Relaxed structures: FeAuZn

In FeAuZn, one Fe atom in 8 was replaced by Al, Ni or Mo. All runs used one cell of 24 atoms, in which the atoms and the lattice relaxed.

FeAuZn (P4/nmm), spin-polarized, relaxed in PBEsol:
{"group": "P4/nmm", "origin": 2, "cell": {"a": 2.951, "c": 9.479}, "sites": [["Au", "2c", 0.25, 0.25, 0.3902], ["Fe", "2c", 0.25, 0.25, 0.0615], ["Zn", "2c", 0.25, 0.25, 0.7853]]}

FeAuZn (P4/nmm), spin-polarized, relaxed in r2SCAN+rVV10:
{"group": "P4/nmm", "origin": 2, "cell": {"a": 3.042, "c": 9.204}, "sites": [["Au", "2c", 0.25, 0.25, 0.3898], ["Fe", "2c", 0.25, 0.25, 0.0621], ["Zn", "2c", 0.25, 0.25, 0.779]]}

FeAuZn (P4/nmm), spin-polarized, relaxed in HSE06:
{"group": "P4/nmm", "origin": 2, "cell": {"a": 3.122, "c": 9.189}, "sites": [["Au", "2c", 0.25, 0.25, 0.3922], ["Fe", "2c", 0.25, 0.25, 0.0618], ["Zn", "2c", 0.25, 0.25, 0.7726]]}

FeAuZn (P4/nmm), spin-polarized, relaxed in HISS:
{"group": "P4/nmm", "origin": 2, "cell": {"a": 3.177, "c": 8.988}, "sites": [["Au", "2c", 0.25, 0.25, 0.3936], ["Fe", "2c", 0.25, 0.25, 0.0673], ["Zn", "2c", 0.25, 0.25, 0.7668]]}

Al substituting for Fe in FeAuZn (P4/nmm), 1 in 8, spin-polarized, relaxed in r2SCAN:
{"group": "I4mm", "cell": {"a": 6.066, "c": 18.891}, "sites": [["Al", "2a", 0, 0, 0.0377], ["Au", "2a", 0, 0, 0.1871], ["Au", "2a", 0, 0, 0.7021], ["Au", "4b", 0, 0.5, 0.1952], ["Au", "8c", 0.2488, 0.2488, 0.3052], ["Fe", "2a", 0, 0, 0.5271], ["Fe", "4b", 0, 0.5, 0.0321], ["Fe", "8c", 0.244, 0.244, 0.4669], ["Zn", "2a", 0, 0, 0.3868], ["Zn", "2a", 0, 0, 0.8914], ["Zn", "4b", 0, 0.5, 0.3909], ["Zn", "8c", 0.235, 0.235, 0.6108]]}

Al substituting for Fe in FeAuZn (P4/nmm), 1 in 8, spin-polarized, relaxed in PBEsol:
{"group": "I4mm", "cell": {"a": 5.965, "c": 18.821}, "sites": [["Al", "2a", 0, 0, 0.0354], ["Au", "2a", 0, 0, 0.1888], ["Au", "2a", 0, 0, 0.7023], ["Au", "4b", 0, 0.5, 0.1953], ["Au", "8c", 0.2477, 0.2477, 0.305], ["Fe", "2a", 0, 0, 0.527], ["Fe", "4b", 0, 0.5, 0.0311], ["Fe", "8c", 0.2457, 0.2457, 0.4677], ["Zn", "2a", 0, 0, 0.3901], ["Zn", "2a", 0, 0, 0.8913], ["Zn", "4b", 0, 0.5, 0.3923], ["Zn", "8c", 0.2358, 0.2358, 0.6094]]}

Al substituting for Fe in FeAuZn (P4/nmm), 1 in 8, spin-polarized, relaxed in HSE06:
{"group": "I4mm", "cell": {"a": 6.103, "c": 19.281}, "sites": [["Al", "2a", 0, 0, 0.0361], ["Au", "2a", 0, 0, 0.1926], ["Au", "2a", 0, 0, 0.7006], ["Au", "4b", 0, 0.5, 0.1969], ["Au", "8c", 0.2484, 0.2484, 0.8032], ["Fe", "2a", 0, 0, 0.5305], ["Fe", "4b", 0, 0.5, 0.0332], ["Fe", "8c", 0.2374, 0.2374, 0.4665], ["Zn", "2a", 0, 0, 0.3815], ["Zn", "2a", 0, 0, 0.8907], ["Zn", "4b", 0, 0.5, 0.388], ["Zn", "8c", 0.2398, 0.2398, 0.6133]]}

Al substituting for Fe in FeAuZn (P4/nmm), 1 in 8, spin-polarized, relaxed in HISS:
{"group": "I4mm", "cell": {"a": 6.188, "c": 18.805}, "sites": [["Al", "2a", 0, 0, 0.0355], ["Au", "2a", 0, 0, 0.1981], ["Au", "2a", 0, 0, 0.6964], ["Au", "4b", 0, 0.5, 0.1972], ["Au", "8c", 0.245, 0.245, 0.8028], ["Fe", "2a", 0, 0, 0.5309], ["Fe", "4b", 0, 0.5, 0.0342], ["Fe", "8c", 0.2403, 0.2403, 0.4651], ["Zn", "2a", 0, 0, 0.3792], ["Zn", "2a", 0, 0, 0.8903], ["Zn", "4b", 0, 0.5, 0.3877], ["Zn", "8c", 0.2469, 0.2469, 0.615]]}

Ni substituting for Fe in FeAuZn (P4/nmm), 1 in 8, spin-polarized, relaxed in r2SCAN:
{"group": "I4mm", "cell": {"a": 6.061, "c": 18.677}, "sites": [["Au", "2a", 0, 0, 0.1993], ["Au", "2a", 0, 0, 0.6911], ["Au", "4b", 0, 0.5, 0.1941], ["Au", "8c", 0.2463, 0.2463, 0.8055], ["Fe", "2a", 0, 0, 0.5316], ["Fe", "4b", 0, 0.5, 0.0321], ["Fe", "8c", 0.2455, 0.2455, 0.4683], ["Ni", "2a", 0, 0, 0.0316], ["Zn", "2a", 0, 0, 0.3879], ["Zn", "2a", 0, 0, 0.8938], ["Zn", "4b", 0, 0.5, 0.3909], ["Zn", "8c", 0.2434, 0.2434, 0.1089]]}

Ni substituting for Fe in FeAuZn (P4/nmm), 1 in 8, spin-polarized, relaxed in PBEsol:
{"group": "I4mm", "cell": {"a": 5.879, "c": 19.049}, "sites": [["Au", "2a", 0, 0, 0.1971], ["Au", "2a", 0, 0, 0.6938], ["Au", "4b", 0, 0.5, 0.195], ["Au", "8c", 0.248, 0.248, 0.8048], ["Fe", "2a", 0, 0, 0.5307], ["Fe", "4b", 0, 0.5, 0.0309], ["Fe", "8c", 0.2453, 0.2453, 0.4685], ["Ni", "2a", 0, 0, 0.0339], ["Zn", "2a", 0, 0, 0.3907], ["Zn", "2a", 0, 0, 0.8955], ["Zn", "4b", 0, 0.5, 0.3927], ["Zn", "8c", 0.248, 0.248, 0.107]]}

Ni substituting for Fe in FeAuZn (P4/nmm), 1 in 8, spin-polarized, relaxed in HSE06:
{"group": "I4mm", "cell": {"a": 6.22, "c": 18.413}, "sites": [["Au", "2a", 0, 0, 0.2055], ["Au", "2a", 0, 0, 0.6893], ["Au", "4b", 0, 0.5, 0.1959], ["Au", "8c", 0.242, 0.242, 0.8039], ["Fe", "2a", 0, 0, 0.532], ["Fe", "4b", 0, 0.5, 0.0324], ["Fe", "8c", 0.2426, 0.2426, 0.4683], ["Ni", "2a", 0, 0, 0.0299], ["Zn", "2a", 0, 0, 0.3804], ["Zn", "2a", 0, 0, 0.8918], ["Zn", "4b", 0, 0.5, 0.3872], ["Zn", "8c", 0.2382, 0.2382, 0.1128]]}

Ni substituting for Fe in FeAuZn (P4/nmm), 1 in 8, spin-polarized, relaxed in HISS:
{"group": "I4mm", "cell": {"a": 6.265, "c": 18.232}, "sites": [["Au", "2a", 0, 0, 0.208], ["Au", "2a", 0, 0, 0.6879], ["Au", "4b", 0, 0.5, 0.1968], ["Au", "8c", 0.2399, 0.2399, 0.8032], ["Fe", "2a", 0, 0, 0.532], ["Fe", "4b", 0, 0.5, 0.0348], ["Fe", "8c", 0.2437, 0.2437, 0.4657], ["Ni", "2a", 0, 0, 0.0313], ["Zn", "2a", 0, 0, 0.3783], ["Zn", "2a", 0, 0, 0.8915], ["Zn", "4b", 0, 0.5, 0.3876], ["Zn", "8c", 0.2357, 0.2357, 0.1142]]}

Mo substituting for Fe in FeAuZn (P4/nmm), 1 in 8, spin-polarized, relaxed in r2SCAN:
{"group": "I4mm", "cell": {"a": 6.146, "c": 18.611}, "sites": [["Au", "2a", 0, 0, 0.1907], ["Au", "2a", 0, 0, 0.7002], ["Au", "4b", 0, 0.5, 0.1958], ["Au", "8c", 0.2478, 0.2478, 0.3052], ["Fe", "2a", 0, 0, 0.5285], ["Fe", "4b", 0, 0.5, 0.0298], ["Fe", "8c", 0.2489, 0.2489, 0.4681], ["Mo", "2a", 0, 0, 0.034], ["Zn", "2a", 0, 0, 0.3879], ["Zn", "2a", 0, 0, 0.8877], ["Zn", "4b", 0, 0.5, 0.3889], ["Zn", "8c", 0.2399, 0.2399, 0.6123]]}

Mo substituting for Fe in FeAuZn (P4/nmm), 1 in 8, spin-polarized, relaxed in PBEsol:
{"group": "I4mm", "cell": {"a": 5.888, "c": 19.213}, "sites": [["Au", "2a", 0, 0, 0.1874], ["Au", "2a", 0, 0, 0.7026], ["Au", "4b", 0, 0.5, 0.1967], ["Au", "8c", 0.2468, 0.2468, 0.3046], ["Fe", "2a", 0, 0, 0.5266], ["Fe", "4b", 0, 0.5, 0.0309], ["Fe", "8c", 0.2478, 0.2478, 0.4689], ["Mo", "2a", 0, 0, 0.0304], ["Zn", "2a", 0, 0, 0.3914], ["Zn", "2a", 0, 0, 0.8901], ["Zn", "4b", 0, 0.5, 0.3927], ["Zn", "8c", 0.2352, 0.2352, 0.6093]]}

Mo substituting for Fe in FeAuZn (P4/nmm), 1 in 8, spin-polarized, relaxed in r2SCAN+rVV10:
{"group": "I4mm", "cell": {"a": 6.108, "c": 18.537}, "sites": [["Au", "2a", 0, 0, 0.1907], ["Au", "2a", 0, 0, 0.7007], ["Au", "4b", 0, 0.5, 0.1961], ["Au", "8c", 0.2475, 0.2475, 0.3049], ["Fe", "2a", 0, 0, 0.5288], ["Fe", "4b", 0, 0.5, 0.0302], ["Fe", "8c", 0.2489, 0.2489, 0.4677], ["Mo", "2a", 0, 0, 0.0339], ["Zn", "2a", 0, 0, 0.3881], ["Zn", "2a", 0, 0, 0.8874], ["Zn", "4b", 0, 0.5, 0.389], ["Zn", "8c", 0.2394, 0.2394, 0.6123]]}

Mo substituting for Fe in FeAuZn (P4/nmm), 1 in 8, spin-polarized, relaxed in HSE06:
{"group": "I4mm", "cell": {"a": 6.271, "c": 18.476}, "sites": [["Au", "2a", 0, 0, 0.1946], ["Au", "2a", 0, 0, 0.6988], ["Au", "4b", 0, 0.5, 0.1975], ["Au", "8c", 0.2491, 0.2491, 0.3033], ["Fe", "2a", 0, 0, 0.5301], ["Fe", "4b", 0, 0.5, 0.0301], ["Fe", "8c", 0.2487, 0.2487, 0.468], ["Mo", "2a", 0, 0, 0.0353], ["Zn", "2a", 0, 0, 0.3851], ["Zn", "2a", 0, 0, 0.8858], ["Zn", "4b", 0, 0.5, 0.3845], ["Zn", "8c", 0.245, 0.245, 0.6153]]}
